Relaxed structures: Cs2AgBiCl6

In Cs2AgBiCl6, every Bi atom was replaced by In or Sb. Each began in the structure of Cs2AgBiCl6, and the atoms and the lattice relaxed within its symmetry.

Cs2AgInCl6 (Fm-3m), relaxed in PBEsol (VASP):
{"group": "Fm-3m", "cell": {"a": 10.382}, "sites": [["Ag", "4b", 0, 0, 0.5], ["Cl", "24e", 0, 0, 0.2439], ["Cs", "8c", 0.25, 0.25, 0.25], ["In", "4a", 0, 0, 0]]}

Cs2AgSbCl6 (Fm-3m), relaxed in PBEsol (VASP):
{"group": "Fm-3m", "cell": {"a": 10.566}, "sites": [["Ag", "4b", 0, 0, 0.5], ["Cl", "24e", 0, 0, 0.2497], ["Cs", "8c", 0.25, 0.25, 0.25], ["Sb", "4a", 0, 0, 0]]}

Cs2AgInCl6 (Fm-3m), held on the lattice of Cs2AgBiCl6, relaxed in PBEsol (VASP):
{"group": "Fm-3m", "cell": {"a": 10.674}, "sites": [["Ag", "4b", 0, 0, 0.5], ["Cl", "24e", 0, 0, 0.2407], ["Cs", "8c", 0.25, 0.25, 0.25], ["In", "4a", 0, 0, 0]]}
